Relaxed structures: Ca3Ga5

One point defect at a time was put into Ca3Ga5: Ca vacancy (next to 6 Ca and 9 Ga); Ca vacancy (next to 4 Ca and 11 Ga); H interstitial. The perfect cell has 32 atoms. Its lattice was held, and the atoms relaxed.

Ca3Ga5 (P21/m), relaxed in r2SCAN:
{"group": "P2_1/m", "cell": {"a": 4.437, "b": 14.943, "c": 5.787, "beta": 112.54}, "sites": [["Ca", "2e", 0.1295, 0.75, 0.2593], ["Ca", "4f", 0.4104, 0.6095, 0.8209], ["Ga", "2e", 0.1648, 0.25, 0.3292], ["Ga", "4f", 0.1162, 0.5333, 0.2321], ["Ga", "4f", 0.2921, 0.0996, 0.5845]]}

Ca3Ga5 (P21/m), relaxed in PBEsol:
{"group": "P2_1/m", "cell": {"a": 4.409, "b": 14.803, "c": 5.745, "beta": 112.57}, "sites": [["Ca", "2e", 0.13, 0.25, 0.2598], ["Ca", "4f", 0.4111, 0.1096, 0.8222], ["Ga", "2e", 0.1629, 0.75, 0.3262], ["Ga", "4f", 0.1154, 0.0339, 0.2309], ["Ga", "4f", 0.2924, 0.5995, 0.5845]]}

Ca3Ga5 (P21/m), relaxed in r2SCAN+D3(BJ)-ATM:
{"group": "P2_1/m", "cell": {"a": 4.415, "b": 14.861, "c": 5.756, "beta": 112.55}, "sites": [["Ca", "2e", 0.1297, 0.25, 0.2591], ["Ca", "4f", 0.4108, 0.1097, 0.8215], ["Ga", "2e", 0.1641, 0.75, 0.3286], ["Ga", "4f", 0.1157, 0.0335, 0.2317], ["Ga", "4f", 0.2924, 0.5997, 0.5846]]}

A neutral Ca vacancy (next to 6 Ca and 9 Ga) in Ca3Ga5 (P21/m), 32-atom cell, relaxed in r2SCAN:
{"group": "Cm", "cell": {"a": 8.874, "b": 29.886, "c": 5.787, "beta": 112.54}, "sites": [["Ca", "2a", 0.3152, 0, 0.7478], ["Ca", "4b", 0.0794, 0.1793, 0.8185], ["Ca", "4b", 0.0808, 0.3208, 0.8186], ["Ca", "4b", 0.1616, 0.0684, 0.1725], ["Ca", "4b", 0.1753, 0.4323, 0.1823], ["Ca", "4b", 0.4393, 0.25, 0.2548], ["Ga", "2a", 0.4571, 0, 0.3359], ["Ga", "2a", 0.4579, 0.5, 0.3639], ["Ga", "4b", 0.0211, 0.4248, 0.5845], ["Ga", "4b", 0.024, 0.076, 0.5922], ["Ga", "4b", 0.2281, 0.3249, 0.411], ["Ga", "4b", 0.2289, 0.1743, 0.4122], ["Ga", "4b", 0.2928, 0.2499, 0.6684], ["Ga", "4b", 0.3155, 0.3927, 0.764], ["Ga", "4b", 0.3186, 0.1081, 0.7707], ["Ga", "4b", 0.4321, 0.3584, 0.2282], ["Ga", "4b", 0.4325, 0.1415, 0.2279]]}

A neutral Ca vacancy (next to 6 Ca and 9 Ga) in Ca3Ga5 (P21/m), 32-atom cell, relaxed in PBEsol:
{"group": "Cm", "cell": {"a": 8.818, "b": 29.606, "c": 5.745, "beta": 112.57}, "sites": [["Ca", "2a", 0.3143, 0, 0.7455], ["Ca", "4b", 0.0799, 0.1794, 0.8205], ["Ca", "4b", 0.0811, 0.3207, 0.8203], ["Ca", "4b", 0.1623, 0.0684, 0.1715], ["Ca", "4b", 0.174, 0.4319, 0.1804], ["Ca", "4b", 0.4397, 0.25, 0.2565], ["Ga", "2a", 0.456, 0.5, 0.3549], ["Ga", "2a", 0.4578, 0, 0.3334], ["Ga", "4b", 0.0209, 0.4247, 0.5842], ["Ga", "4b", 0.0233, 0.076, 0.5902], ["Ga", "4b", 0.2283, 0.325, 0.4119], ["Ga", "4b", 0.229, 0.1741, 0.4134], ["Ga", "4b", 0.2936, 0.2499, 0.6722], ["Ga", "4b", 0.316, 0.3931, 0.7654], ["Ga", "4b", 0.3186, 0.1078, 0.7714], ["Ga", "4b", 0.4318, 0.3581, 0.2272], ["Ga", "4b", 0.4324, 0.1418, 0.2278]]}

A neutral Ca vacancy (next to 4 Ca and 11 Ga) in Ca3Ga5 (P21/m), 32-atom cell, relaxed in r2SCAN:
31
Lattice="-2.2184 5.3449 0 6.6553 5.3449 0 -4.4368 0 -14.9429" pbc="T T T"
Ga -4.427 1.285 -14.428
Ga -2.217 6.621 -14.423
Ga -2.254 2.278 -13.488
Ga 0.037 7.596 -13.452
Ca 0.004 4.388 -13.327
Ca -2.296 6.661 -11.282
Ca 2.28 6.723 -11.298
Ga -2.212 3.585 -11.223
Ga -0.007 8.915 -11.218
Ca -4.44 4.362 -9.086
Ca 0.001 4.38 -9.13
Ga -2.217 2.186 -8.97
Ga 0.001 7.535 -8.98
Ga -2.216 6.554 -7.988
Ga 2.217 6.56 -7.985
Ga -2.215 4.075 -6.968
Ga 2.212 4.085 -6.971
Ga 0.003 3.106 -5.98
Ga 2.213 8.459 -5.972
Ca 0.004 6.287 -5.837
Ca 4.434 6.286 -5.828
Ga 0.006 1.744 -3.728
Ca -2.205 3.968 -3.719
Ca 2.205 3.97 -3.709
Ga 2.21 7.111 -3.717
Ca 4.439 6.323 -1.609
Ga 0.001 3.148 -1.496
Ca 0.004 6.307 -1.545
Ga 2.218 8.528 -1.51
Ga 2.171 4.152 -0.46
Ga 4.485 9.461 -0.456

A neutral Ca vacancy (next to 4 Ca and 11 Ga) in Ca3Ga5 (P21/m), 32-atom cell, relaxed in PBEsol:
31
Lattice="-2.2046 5.3049 0 6.6137 5.3049 0 -4.4091 0 -14.8032" pbc="T T T"
Ga -4.398 1.259 -14.293
Ga -2.203 6.568 -14.283
Ga -2.239 2.251 -13.361
Ga 0.039 7.54 -13.33
Ca 0.003 4.363 -13.197
Ca -2.276 6.631 -11.167
Ca 2.263 6.68 -11.183
Ga -2.212 3.583 -11.125
Ga 0.007 8.873 -11.117
Ca -4.411 4.34 -8.998
Ca -0.001 4.358 -9.048
Ga -2.203 2.179 -8.885
Ga 0.001 7.484 -8.896
Ga -2.202 6.504 -7.921
Ga 2.204 6.508 -7.918
Ga -2.201 4.051 -6.894
Ga 2.198 4.06 -6.899
Ga 0.002 3.08 -5.927
Ga 2.199 8.393 -5.919
Ca 0.004 6.233 -5.781
Ca 4.406 6.231 -5.77
Ga 0.008 1.711 -3.695
Ca -2.191 3.93 -3.686
Ca 2.19 3.934 -3.677
Ga 2.195 7.041 -3.682
Ca 4.41 6.267 -1.598
Ga 0.001 3.115 -1.479
Ca 0.005 6.252 -1.541
Ga 2.201 8.46 -1.486
Ga 2.156 4.123 -0.46
Ga 4.455 9.393 -0.458

A neutral H interstitial in Ca3Ga5 (P21/m), 32-atom cell, relaxed in r2SCAN:
33
Lattice="-2.2184 5.3449 0 6.6553 5.3449 0 -4.4368 0 -14.9429" pbc="T T T"
Ga -4.434 1.248 -14.437
Ga -2.222 6.578 -14.442
Ga -2.22 2.274 -13.488
Ga 0.001 7.537 -13.451
Ca 0.007 4.389 -13.288
Ca -4.445 4.448 -13.158
Ga -2.128 3.601 -11.207
H -4.453 5.68 -11.207
Ca -2.367 6.643 -11.207
Ca 2.367 6.645 -11.207
Ga -0.069 8.785 -11.207
Ca -4.445 4.448 -9.256
Ca 0.007 4.389 -9.126
Ga 0.001 7.537 -8.964
Ga -2.22 2.274 -8.926
Ga -2.222 6.578 -7.972
Ga 2.221 6.593 -7.977
Ga -2.232 4.13 -6.97
Ga 2.231 4.106 -6.993
Ga -0.001 3.142 -5.987
Ga 2.218 8.471 -5.993
Ca 0 6.308 -5.844
Ca 4.437 6.3 -5.842
Ga 0 1.766 -3.739
Ca -2.218 3.968 -3.736
Ca 2.219 3.968 -3.736
Ga 2.219 7.11 -3.732
Ca 0 6.3 -1.63
Ca 4.437 6.308 -1.628
Ga 0 3.127 -1.478
Ga 2.218 8.487 -1.484
Ga 2.205 4.13 -0.501
Ga 4.45 9.451 -0.479

A neutral H interstitial in Ca3Ga5 (P21/m), 32-atom cell, relaxed in PBEsol:
33
Lattice="-2.2046 5.3049 0 6.6137 5.3049 0 -4.4091 0 -14.8032" pbc="T T T"
Ga -4.406 1.232 -14.295
Ga -2.208 6.523 -14.296
Ga -2.207 2.248 -13.354
Ga 0.002 7.486 -13.328
Ca 0.004 4.364 -13.166
Ca -4.414 4.418 -13.048
Ga -2.128 3.596 -11.102
H -4.417 5.666 -11.102
Ca -2.332 6.614 -11.102
Ca 2.335 6.608 -11.102
Ga -0.058 8.758 -11.102
Ca -4.414 4.418 -9.157
Ca 0.005 4.364 -9.039
Ga -2.207 2.248 -8.85
Ga 0.002 7.486 -8.877
Ga -2.208 6.523 -7.909
Ga 2.207 6.537 -7.909
Ga -2.217 4.099 -6.896
Ga 2.216 4.079 -6.918
Ga -0.002 3.113 -5.935
Ga 2.205 8.403 -5.939
Ca 4.409 6.243 -5.784
Ca 0 6.251 -5.787
Ga 0 1.732 -3.705
Ca -2.205 3.929 -3.699
Ca 2.204 3.929 -3.703
Ga 2.205 7.037 -3.696
Ca 0 6.243 -1.618
Ca 4.409 6.251 -1.615
Ga 0 3.098 -1.463
Ga 2.202 8.418 -1.466
Ga 2.192 4.099 -0.505
Ga 4.42 9.384 -0.484

A neutral H interstitial in Ca3Ga5 (P21/m), 32-atom cell, relaxed in r2SCAN+D3(BJ)-ATM:
33
Lattice="-2.2076 5.3162 0 6.6227 5.3162 0 -4.4151 0 -14.8613" pbc="T T T"
Ga -4.412 1.239 -14.357
Ga -2.211 6.542 -14.362
Ga -2.209 2.26 -13.413
Ga 0.001 7.496 -13.377
Ca 0.007 4.369 -13.214
Ca -4.422 4.425 -13.088
Ga -2.118 3.584 -11.146
H -4.43 5.655 -11.146
Ca -2.349 6.609 -11.146
Ca 2.349 6.609 -11.146
Ga -0.069 8.744 -11.146
Ca -4.422 4.425 -9.204
Ca 0.007 4.369 -9.078
Ga -2.209 2.26 -8.879
Ga 0.001 7.496 -8.915
Ga -2.211 6.542 -7.93
Ga 2.21 6.555 -7.935
Ga 2.22 4.086 -6.953
Ga -2.221 4.11 -6.93
Ga -0.001 3.125 -5.954
Ga 2.208 8.426 -5.959
Ca 0 6.27 -5.809
Ca 4.415 6.263 -5.806
Ga 0 1.752 -3.719
Ca -2.207 3.948 -3.715
Ca 2.208 3.948 -3.716
Ga 2.208 7.069 -3.712
Ca 0 6.263 -1.624
Ca 4.415 6.27 -1.622
Ga 0 3.11 -1.471
Ga 2.206 8.441 -1.477
Ga 2.194 4.11 -0.501
Ga 4.428 9.402 -0.478
